Relaxed structures: Zr3Ti3NiSb2

One point defect at a time was put into Zr3Ti3NiSb2: Ti vacancy; Sb-on-Ti antisite; Ni-on-Sb antisite. The perfect cell has 27 atoms. Its lattice was held, and the atoms relaxed.

Zr3Ti3NiSb2 (P31m), relaxed in r2SCAN:
{"group": "P31m", "cell": {"a": 7.404, "c": 3.68}, "sites": [["Ni", "1a", 0, 0, 0.9999], ["Sb", "2b", "1/3", "2/3", 0.5001], ["Ti", "3c", 0, 0.2291, 0.4999], ["Zr", "3c", 0, 0.6063, 0.0001]]}

Zr3Ti3NiSb2 (started in P31m), relaxed in PBEsol:
{"group": "P-62m", "cell": {"a": 7.351, "c": 3.625}, "sites": [["Ni", "1a", 0, 0, 0], ["Sb", "2d", "1/3", "2/3", 0.5], ["Ti", "3g", 0, 0.2316, 0.5], ["Zr", "3f", 0, 0.6065, 0]]}

Zr3Ti3NiSb2 (P31m), relaxed in r2SCAN+rVV10:
{"group": "P31m", "cell": {"a": 7.385, "c": 3.665}, "sites": [["Ni", "1a", 0, 0, 0.0001], ["Sb", "2b", "1/3", "2/3", 0.4999], ["Ti", "3c", 0, 0.7703, 0.5001], ["Zr", "3c", 0, 0.394, 0]]}

A neutral Ti vacancy in Zr3Ti3NiSb2 (P31m), 27-atom cell, relaxed in r2SCAN:
26
Lattice="3.7018 -6.4117 -3.6797 -7.4036 0 -3.6797 3.7018 6.4117 -3.6797" pbc="T T T"
Ni -0.019 0.033 -11.005
Ti -0.817 -1.502 -9.208
Ti 1.709 -0.044 -9.208
Zr -2.339 -3.966 -7.379
Ni -0.024 0.042 -7.397
Zr 4.604 0.043 -7.379
Zr -2.233 3.867 -7.37
Zr 1.453 -2.517 -7.337
Zr -2.8 0.063 -7.348
Zr 1.345 2.456 -7.348
Sb -0.056 -4.272 -5.513
Sb -3.688 -2.13 -5.545
Sb 3.728 -2.088 -5.513
Ti -0.836 -1.461 -5.511
Ti 1.684 -0.006 -5.511
Sb -3.71 2.14 -5.503
Sb 3.689 2.129 -5.545
Sb 0.002 4.283 -5.503
Ti -0.857 1.485 -5.304
Zr 1.47 -2.546 -3.695
Ni 0.029 -0.05 -3.664
Zr -2.955 -0.008 -3.673
Zr 1.484 2.555 -3.673
Ti -0.862 1.493 -2.043
Ti -0.846 -1.477 -1.845
Ti 1.702 -0.006 -1.845

A neutral Ti vacancy in Zr3Ti3NiSb2 (P31m), 27-atom cell, relaxed in PBEsol:
26
Lattice="3.6755 -6.3661 -3.6248 -7.3509 0 -3.6248 3.6755 6.3661 -3.6248" pbc="T T T"
Ni -0.022 0.038 -10.839
Ti -0.82 -1.496 -9.067
Ti 1.706 -0.038 -9.067
Zr -2.316 -3.939 -7.267
Ni -0.026 0.046 -7.284
Zr 4.569 0.037 -7.267
Zr -2.221 3.847 -7.257
Zr 1.44 -2.495 -7.229
Zr -2.789 0.055 -7.236
Zr 1.347 2.443 -7.236
Sb -3.668 -2.122 -5.462
Sb 3.672 2.115 -5.462
Sb -0.052 -4.244 -5.43
Sb 3.701 -2.077 -5.43
Ti -0.842 -1.467 -5.436
Ti 1.692 -0.004 -5.436
Sb -3.685 2.126 -5.423
Sb 0.001 4.255 -5.423
Ti -0.858 1.487 -5.233
Zr 1.456 -2.521 -3.643
Ni 0.029 -0.051 -3.612
Zr -2.93 -0.008 -3.623
Zr 1.472 2.533 -3.623
Ti -0.863 1.495 -2.007
Ti -0.848 -1.482 -1.815
Ti 1.707 -0.007 -1.815

A neutral Ti vacancy in Zr3Ti3NiSb2 (P31m), 27-atom cell, relaxed in r2SCAN+rVV10:
26
Lattice="3.6923 -6.3952 -3.6647 -7.3845 0 -3.6647 3.6923 6.3952 -3.6647" pbc="T T T"
Ni -0.022 0.038 -10.956
Ti -0.817 -1.501 -9.171
Ti 1.709 -0.043 -9.171
Ni -0.027 0.046 -7.372
Zr -2.332 -3.954 -7.347
Zr 1.45 -2.511 -7.308
Zr 4.59 0.043 -7.347
Zr -2.795 0.063 -7.32
Zr 1.343 2.452 -7.32
Zr -2.225 3.854 -7.339
Sb -0.055 -4.261 -5.491
Sb -3.68 -2.125 -5.523
Sb 3.718 -2.083 -5.491
Ti -0.837 -1.461 -5.491
Ti 1.684 -0.006 -5.491
Sb -3.701 2.133 -5.48
Sb 3.681 2.124 -5.523
Sb 0.003 4.272 -5.48
Ti -0.856 1.483 -5.284
Zr 1.467 -2.541 -3.68
Zr -2.947 -0.009 -3.658
Zr 1.482 2.548 -3.658
Ni 0.03 -0.052 -3.649
Ti -0.862 1.492 -2.032
Ti -0.845 -1.476 -1.835
Ti 1.701 -0.006 -1.835

A neutral Sb-on-Ti antisite in Zr3Ti3NiSb2 (P31m), 27-atom cell, relaxed in r2SCAN:
27
Lattice="3.7018 -6.4117 -3.6797 -7.4036 0 -3.6797 3.7018 6.4117 -3.6797" pbc="T T T"
Sb -0.771 1.336 -9.395
Ti -0.842 -1.535 -9.247
Ti 1.75 -0.039 -9.247
Zr -2.224 -3.851 -7.364
Zr 4.447 0 -7.364
Zr -2.835 0.098 -7.399
Zr 1.333 2.504 -7.399
Zr -2.209 3.826 -7.44
Zr 1.44 -2.494 -7.319
Ni -0.005 0.009 -7.284
Sb -0.03 -4.251 -5.487
Sb 3.697 -2.1 -5.487
Sb -3.621 -1.936 -5.532
Sb -3.668 2.159 -5.515
Sb 3.487 2.168 -5.532
Sb -0.036 4.256 -5.515
Ti -0.83 -1.465 -5.45
Ti 1.683 -0.014 -5.45
Ti -0.85 1.472 -5.36
Zr 1.505 -2.607 -3.613
Ni 0.009 -0.016 -3.621
Zr -2.944 0.053 -3.623
Zr 1.426 2.576 -3.623
Ti -0.895 -1.498 -1.901
Ti 1.745 0.026 -1.901
Ti -0.857 1.485 -1.802
Ni 0.094 -0.162 -0.158

A neutral Sb-on-Ti antisite in Zr3Ti3NiSb2 (P31m), 27-atom cell, relaxed in PBEsol:
27
Lattice="3.6755 -6.3661 -3.6248 -7.3509 0 -3.6248 3.6755 6.3661 -3.6248" pbc="T T T"
Sb -0.783 1.357 -9.227
Ti -0.841 -1.524 -9.118
Ti 1.741 -0.034 -9.118
Zr -2.209 -3.829 -7.254
Zr 4.42 -0.002 -7.254
Zr -2.815 0.092 -7.287
Zr 1.327 2.484 -7.287
Zr -2.189 3.792 -7.34
Zr 1.43 -2.477 -7.211
Ni 0.008 -0.015 -7.178
Sb -3.592 -1.93 -5.453
Sb 3.468 2.146 -5.453
Sb -0.03 -4.221 -5.405
Sb 3.67 -2.085 -5.405
Ti -0.83 -1.468 -5.362
Ti 1.686 -0.015 -5.362
Sb -3.644 2.147 -5.435
Sb -0.037 4.23 -5.435
Ti -0.85 1.472 -5.3
Zr 1.49 -2.582 -3.559
Ni 0.006 -0.01 -3.555
Zr -2.916 0.053 -3.572
Zr 1.412 2.552 -3.572
Ti -0.9 -1.508 -1.869
Ti 1.756 0.025 -1.869
Ti -0.862 1.493 -1.767
Ni 0.084 -0.146 -0.159

A neutral Sb-on-Ti antisite in Zr3Ti3NiSb2 (P31m), 27-atom cell, relaxed in r2SCAN+rVV10:
27
Lattice="3.6923 -6.3952 -3.6647 -7.3845 0 -3.6647 3.6923 6.3952 -3.6647" pbc="T T T"
Sb -0.774 1.34 -9.35
Ti -0.842 -1.531 -9.211
Ti 1.747 -0.036 -9.211
Zr -2.831 0.096 -7.369
Zr 1.332 2.5 -7.369
Zr -2.2 3.811 -7.413
Zr -2.217 -3.84 -7.333
Zr 1.437 -2.489 -7.29
Ni -0.003 0.006 -7.257
Zr 4.434 0 -7.333
Sb -0.029 -4.241 -5.465
Sb 3.687 -2.096 -5.465
Sb -3.611 -1.933 -5.511
Sb -3.659 2.154 -5.493
Sb 3.48 2.16 -5.511
Sb -0.036 4.246 -5.493
Ti -0.829 -1.465 -5.426
Ti 1.683 -0.014 -5.426
Ti -0.849 1.471 -5.345
Zr 1.501 -2.601 -3.599
Ni 0.009 -0.016 -3.602
Zr -2.937 0.052 -3.61
Zr 1.423 2.569 -3.61
Ti -0.896 -1.5 -1.891
Ti 1.747 0.026 -1.891
Ti -0.858 1.486 -1.791
Ni 0.09 -0.156 -0.157

A neutral Ni-on-Sb antisite in Zr3Ti3NiSb2 (P31m), 27-atom cell, relaxed in r2SCAN:
{"group": "R3", "cell": {"a": 12.823, "c": 11.039}, "sites": [["Ni", "3a", 0, 0, 0.4995], ["Ni", "9b", 0.0013, 0.3377, 0.0004], ["Sb", "3a", 0, 0, 0.1692], ["Sb", "3a", 0, 0, 0.8305], ["Sb", "9b", 0.0046, 0.6698, 0.833], ["Ti", "9b", 0.1508, 0.4084, 0.8279], ["Ti", "9b", 0.1521, 0.4094, 0.1702], ["Ti", "9b", 0.1536, 0.4093, 0.5016], ["Zr", "9b", 0.0668, 0.8737, 0.347], ["Zr", "9b", 0.067, 0.8734, 0.6545], ["Zr", "9b", 0.0708, 0.8698, 0.999]]}

A neutral Ni-on-Sb antisite in Zr3Ti3NiSb2 (P31m), 27-atom cell, relaxed in PBEsol:
{"group": "R3", "cell": {"a": 12.732, "c": 10.874}, "sites": [["Ni", "3a", 0, 0, 0.4992], ["Ni", "9b", 0.0019, 0.3376, 0.0004], ["Sb", "3a", 0, 0, 0.1685], ["Sb", "3a", 0, 0, 0.8312], ["Sb", "9b", 0.0044, 0.6696, 0.8331], ["Ti", "9b", 0.1524, 0.4095, 0.8282], ["Ti", "9b", 0.1547, 0.4112, 0.1705], ["Ti", "9b", 0.1553, 0.4101, 0.5011], ["Zr", "9b", 0.0667, 0.8733, 0.3458], ["Zr", "9b", 0.0671, 0.8732, 0.6557], ["Zr", "9b", 0.0713, 0.8699, 0.999]]}

A neutral Ni-on-Sb antisite in Zr3Ti3NiSb2 (P31m), 27-atom cell, relaxed in r2SCAN+rVV10:
{"group": "R3", "cell": {"a": 12.79, "c": 10.994}, "sites": [["Ni", "3a", 0, 0, 0.1661], ["Ni", "9b", 0.0012, 0.3377, 0.667], ["Sb", "3a", 0, 0, 0.4973], ["Sb", "3a", 0, 0, 0.8358], ["Sb", "9b", 0.0045, 0.6697, 0.4997], ["Ti", "9b", 0.1512, 0.4087, 0.4948], ["Ti", "9b", 0.1526, 0.4098, 0.8367], ["Ti", "9b", 0.154, 0.4096, 0.1682], ["Zr", "9b", 0.0667, 0.8734, 0.0132], ["Zr", "9b", 0.0669, 0.8733, 0.3215], ["Zr", "9b", 0.0707, 0.8697, 0.6658]]}
